Relaxed structures: ZnMoO4

In ZnMoO4, one Mo atom in 4 was replaced by Mg, Sb or Au. All runs used one cell of 24 atoms, in which the atoms and the lattice relaxed.

Mg substituting for Mo in ZnMoO4 (P2/c), 1 in 4, spin-polarized, relaxed in r2SCAN:
24
Lattice="-4.6019 0 -5.0019 4.6387 0 -5.02 4.6203 -5.7468 -0.009" pbc="T T T"
O 1.378 -2.28 -9.492
Mo 2.394 -3.869 -8.93
Zn 0.032 -1.038 -8.769
O 3.466 -5.01 -8.02
O 3.341 -2.202 -7.828
O 1.429 -3.507 -7.094
O 1.079 -0.737 -6.982
Zn 4.517 -4.771 -6.291
Mo 2.333 -1.795 -6.268
O 3.587 -0.737 -5.554
O 3.238 -3.507 -5.443
O -1.001 -0.665 -5.42
O -1.187 -3.559 -5.34
O 1.325 -2.202 -4.708
O 5.76 -4.968 -4.558
O 1.201 -5.01 -4.517
Zn 0.014 -0.992 -3.758
Mo 2.273 -3.869 -3.607
O 3.508 -4.968 -2.977
O 3.288 -2.28 -3.045
O 1.214 -3.559 -2.177
O 1.029 -0.665 -2.096
Mg 2.315 -2.001 -1.257
Zn 4.751 -4.771 -1.243

Mg substituting for Mo in ZnMoO4 (P2/c), 1 in 4, spin-polarized, relaxed in PBEsol:
24
Lattice="-4.5753 0 -5.0112 4.5831 0 -5.0029 4.5792 -5.714 0.0042" pbc="T T T"
O 1.344 -2.256 -9.476
Mo 2.343 -3.833 -8.927
Zn 0.007 -1.006 -8.762
O 3.416 -4.987 -7.999
O 3.306 -2.203 -7.821
O 1.38 -3.472 -7.122
O 1.046 -0.738 -6.969
Zn 4.43 -4.782 -6.253
Mo 2.295 -1.816 -6.257
O 3.543 -0.738 -5.545
O -1.168 -3.547 -5.351
O 3.209 -3.472 -5.391
O -1.007 -0.659 -5.37
O 1.283 -2.203 -4.692
O 5.696 -4.945 -4.557
O 1.173 -4.987 -4.515
Zn 0.003 -0.958 -3.755
Mo 2.246 -3.833 -3.587
O 3.245 -2.256 -3.037
O 3.469 -4.945 -2.945
O 1.174 -3.547 -2.159
O 1.013 -0.659 -2.141
Zn 4.734 -4.782 -1.249
Mg 2.291 -1.941 -1.25

Mg substituting for Mo in ZnMoO4 (P2/c), 1 in 4, spin-polarized, relaxed in r2SCAN+D3(BJ):
24
Lattice="-4.5773 0 -5.0049 4.5946 0 -5.0051 4.586 -5.7168 -0.0001" pbc="T T T"
Mo 2.34 -3.842 -8.924
Zn 0.015 -1.008 -8.759
O 3.412 -4.991 -8.002
O 3.312 -2.192 -7.809
O 1.395 -3.483 -7.089
O 1.049 -0.725 -6.971
Zn 4.465 -4.751 -6.287
Mo 2.304 -1.785 -6.256
O 3.558 -0.725 -5.542
O 3.212 -3.483 -5.423
O -1.019 -0.657 -5.408
O -1.18 -3.539 -5.34
O 1.296 -2.192 -4.704
O 5.702 -4.962 -4.551
O 1.195 -4.991 -4.51
O 5.916 -2.276 -4.475
Zn 0.006 -0.979 -3.754
Mo 2.267 -3.842 -3.588
O 3.483 -4.962 -2.957
O 3.269 -2.276 -3.033
O 1.193 -3.539 -2.168
O 1.032 -0.657 -2.099
Mg 2.295 -1.992 -1.251
Zn 4.72 -4.751 -1.221

Sb substituting for Mo in ZnMoO4 (P2/c), 1 in 4, spin-polarized, relaxed in r2SCAN:
24
Lattice="-4.6389 0 -4.9117 4.6925 0 -4.9459 4.6657 -5.7112 -0.0171" pbc="T T T"
Mo 2.334 -3.923 -8.6
Zn 0.047 -1.049 -8.625
O 3.572 -4.99 -7.891
O 3.389 -2.238 -7.671
O 1.348 -3.461 -7.094
O 1.191 -0.673 -6.938
Zn 4.666 -4.739 -6.191
Mo 2.366 -1.749 -6.17
O 3.542 -0.673 -5.401
O -1.038 -0.655 -5.339
O -1.284 -3.463 -5.22
O 3.385 -3.461 -5.245
O 1.344 -2.238 -4.668
O 6.002 -2.242 -4.559
O 5.827 -4.995 -4.494
O 1.161 -4.99 -4.448
Mo 2.399 -3.923 -3.739
Zn 0.02 -1.062 -3.697
O 3.545 -4.995 -2.933
O 3.37 -2.242 -2.869
O 1.324 -3.463 -2.173
O 1.078 -0.655 -2.054
Zn 4.706 -4.739 -1.236
Sb 2.34 -1.912 -1.241

Sb substituting for Mo in ZnMoO4 (P2/c), 1 in 4, spin-polarized, relaxed in PBEsol:
24
Lattice="-4.6253 0 -4.9073 4.6824 0 -4.9447 4.6539 -5.707 -0.0187" pbc="T T T"
Mo 2.336 -3.912 -8.593
Zn 0.05 -1.034 -8.621
O 3.574 -4.992 -7.891
O 3.381 -2.248 -7.675
O 1.347 -3.457 -7.081
O 1.184 -0.683 -6.93
Zn 4.661 -4.74 -6.189
Mo 2.363 -1.768 -6.167
O 3.541 -0.683 -5.403
O 3.378 -3.457 -5.252
O -1.028 -0.638 -5.331
O -1.273 -3.461 -5.214
O 1.344 -2.248 -4.658
O 5.811 -4.986 -4.493
O 5.987 -2.243 -4.546
O 1.151 -4.992 -4.443
Mo 2.389 -3.912 -3.741
Zn 0.021 -1.061 -3.695
O 3.539 -4.986 -2.933
O 3.364 -2.243 -2.881
O 1.316 -3.461 -2.175
O 1.071 -0.638 -2.058
Zn 4.69 -4.74 -1.238
Sb 2.334 -1.899 -1.241

Sb substituting for Mo in ZnMoO4 (P2/c), 1 in 4, spin-polarized, relaxed in r2SCAN+D3(BJ):
24
Lattice="-4.6258 0 -4.9005 4.6763 0 -4.9317 4.651 -5.6866 -0.0156" pbc="T T T"
Mo 2.323 -3.908 -8.575
Zn 0.044 -1.039 -8.603
O 3.563 -4.972 -7.868
O 3.379 -2.231 -7.651
O 1.337 -3.445 -7.072
O 1.185 -0.665 -6.923
Zn 4.652 -4.72 -6.175
Mo 2.357 -1.74 -6.153
O 3.529 -0.665 -5.383
O -1.035 -0.648 -5.327
O -1.278 -3.447 -5.208
O 3.377 -3.445 -5.234
O 1.335 -2.231 -4.654
O 5.807 -4.982 -4.482
O 5.979 -2.234 -4.543
O 1.151 -4.972 -4.438
Mo 2.391 -3.908 -3.731
Zn 0.019 -1.054 -3.687
O 3.533 -4.982 -2.924
O 3.361 -2.234 -2.862
O 1.315 -3.447 -2.166
O 1.073 -0.648 -2.047
Zn 4.688 -4.72 -1.231
Sb 2.332 -1.903 -1.237

Au substituting for Mo in ZnMoO4 (P2/c), 1 in 4, spin-polarized, relaxed in r2SCAN:
24
Lattice="-4.5982 0 -4.9402 4.6945 0 -5.0157 4.6463 -5.6872 -0.0378" pbc="T T T"
Mo 2.301 -3.883 -8.687
Zn 0.084 -0.966 -8.711
O 3.578 -4.939 -8.012
O 3.401 -2.241 -7.72
O 1.337 -3.455 -7.172
O 1.197 -0.658 -7.003
Zn 4.663 -4.726 -6.291
Mo 2.383 -1.732 -6.241
O 3.57 -0.658 -5.48
O -1.063 -0.675 -5.369
O 3.43 -3.455 -5.311
O -1.245 -3.434 -5.245
O 1.366 -2.241 -4.763
O 5.799 -4.981 -4.57
O 6.005 -2.211 -4.583
O 1.188 -4.939 -4.471
Mo 2.466 -3.883 -3.796
Zn 0.036 -1.156 -3.733
O 3.566 -4.981 -2.972
O 3.36 -2.211 -2.96
O 1.317 -3.434 -2.222
O 1.135 -0.675 -2.098
Zn 4.702 -4.726 -1.251
Au 2.335 -1.988 -1.263

Au substituting for Mo in ZnMoO4 (P2/c), 1 in 4, spin-polarized, relaxed in PBEsol:
24
Lattice="-4.578 0 -4.9141 4.6816 0 -4.9964 4.6298 -5.6811 -0.0412" pbc="T T T"
Zn 0.091 -0.971 -8.672
Mo 2.317 -3.875 -8.649
O 3.59 -4.939 -7.976
O 3.394 -2.244 -7.707
O 1.342 -3.44 -7.134
O 1.193 -0.664 -6.97
Zn 4.641 -4.741 -6.251
Mo 2.38 -1.75 -6.215
O 3.566 -0.664 -5.459
O 3.417 -3.44 -5.295
O -1.067 -0.65 -5.33
O -1.229 -3.43 -5.218
O 1.366 -2.244 -4.722
O 5.776 -4.974 -4.555
O 5.983 -2.216 -4.571
O 1.17 -4.939 -4.454
Mo 2.443 -3.875 -3.78
Zn 0.039 -1.124 -3.716
O 3.561 -4.974 -2.96
O 3.354 -2.216 -2.944
O 1.307 -3.43 -2.215
O 1.145 -0.65 -2.103
Zn 4.696 -4.741 -1.264
Au 2.328 -1.983 -1.259

Au substituting for Mo in ZnMoO4 (P2/c), 1 in 4, spin-polarized, relaxed in r2SCAN+D3(BJ):
24
Lattice="-4.5839 0 -4.9307 4.6747 0 -5.0012 4.6293 -5.6644 -0.0352" pbc="T T T"
Mo 2.289 -3.87 -8.665
Zn 0.079 -0.958 -8.69
O 3.563 -4.926 -7.988
O 3.39 -2.235 -7.702
O 1.324 -3.438 -7.153
O 1.188 -0.651 -6.987
Zn 4.642 -4.71 -6.273
Mo 2.371 -1.726 -6.225
O 3.555 -0.651 -5.463
O -1.067 -0.664 -5.354
O 3.418 -3.438 -5.298
O -1.24 -3.42 -5.234
O 1.353 -2.235 -4.748
O 5.773 -4.968 -4.558
O 5.977 -2.202 -4.568
O 1.18 -4.926 -4.462
Mo 2.454 -3.87 -3.785
Zn 0.034 -1.142 -3.724
O 3.554 -4.968 -2.961
O 3.349 -2.202 -2.951
O 1.308 -3.42 -2.215
O 1.135 -0.664 -2.095
Au 2.326 -1.978 -1.259
Zn 4.685 -4.71 -1.246
